Relaxed structures: FeNi9Zn2

Hydrostatic pressure was applied to FeNi9Zn2. The atoms and the lattice relaxed at each pressure.

FeNi9Zn2 (P4/mmm), at 2.5 GPa, spin-polarized, relaxed in r2SCAN (VASP):
{"group": "P4/mmm", "cell": {"a": 3.516, "c": 10.516}, "sites": [["Fe", "1a", 0, 0, 0], ["Ni", "1c", 0.5, 0.5, 0], ["Ni", "2e", 0, 0.5, 0.5], ["Ni", "2h", 0.5, 0.5, 0.3318], ["Ni", "4i", 0, 0.5, 0.1632], ["Zn", "2g", 0, 0, 0.333]]}

FeNi9Zn2 (P4/mmm), at 2.5 GPa, spin-polarized, relaxed in PBEsol (VASP):
{"group": "P4/mmm", "cell": {"a": 3.493, "c": 10.469}, "sites": [["Fe", "1a", 0, 0, 0], ["Ni", "1c", 0.5, 0.5, 0], ["Ni", "2e", 0, 0.5, 0.5], ["Ni", "2h", 0.5, 0.5, 0.3311], ["Ni", "4i", 0, 0.5, 0.162], ["Zn", "2g", 0, 0, 0.3327]]}

FeNi9Zn2 (P4/mmm), at 5 GPa, spin-polarized, relaxed in r2SCAN (VASP):
{"group": "P4/mmm", "cell": {"a": 3.501, "c": 10.483}, "sites": [["Fe", "1a", 0, 0, 0], ["Ni", "1c", 0.5, 0.5, 0], ["Ni", "2e", 0, 0.5, 0.5], ["Ni", "2h", 0.5, 0.5, 0.3319], ["Ni", "4i", 0, 0.5, 0.1634], ["Zn", "2g", 0, 0, 0.3331]]}

FeNi9Zn2 (P4/mmm), at 5 GPa, spin-polarized, relaxed in PBEsol (VASP):
{"group": "P4/mmm", "cell": {"a": 3.479, "c": 10.433}, "sites": [["Fe", "1a", 0, 0, 0], ["Ni", "1c", 0.5, 0.5, 0], ["Ni", "2e", 0, 0.5, 0.5], ["Ni", "2h", 0.5, 0.5, 0.3311], ["Ni", "4i", 0, 0.5, 0.1621], ["Zn", "2g", 0, 0, 0.3327]]}

FeNi9Zn2 (P4/mmm), at 7.5 GPa, spin-polarized, relaxed in r2SCAN (VASP):
{"group": "P4/mmm", "cell": {"a": 3.488, "c": 10.443}, "sites": [["Fe", "1a", 0, 0, 0], ["Ni", "1c", 0.5, 0.5, 0], ["Ni", "2e", 0, 0.5, 0.5], ["Ni", "2h", 0.5, 0.5, 0.3319], ["Ni", "4i", 0, 0.5, 0.1635], ["Zn", "2g", 0, 0, 0.3331]]}

FeNi9Zn2 (P4/mmm), at 7.5 GPa, spin-polarized, relaxed in PBEsol (VASP):
{"group": "P4/mmm", "cell": {"a": 3.466, "c": 10.397}, "sites": [["Fe", "1a", 0, 0, 0], ["Ni", "1c", 0.5, 0.5, 0], ["Ni", "2e", 0, 0.5, 0.5], ["Ni", "2h", 0.5, 0.5, 0.3311], ["Ni", "4i", 0, 0.5, 0.1622], ["Zn", "2g", 0, 0, 0.3327]]}
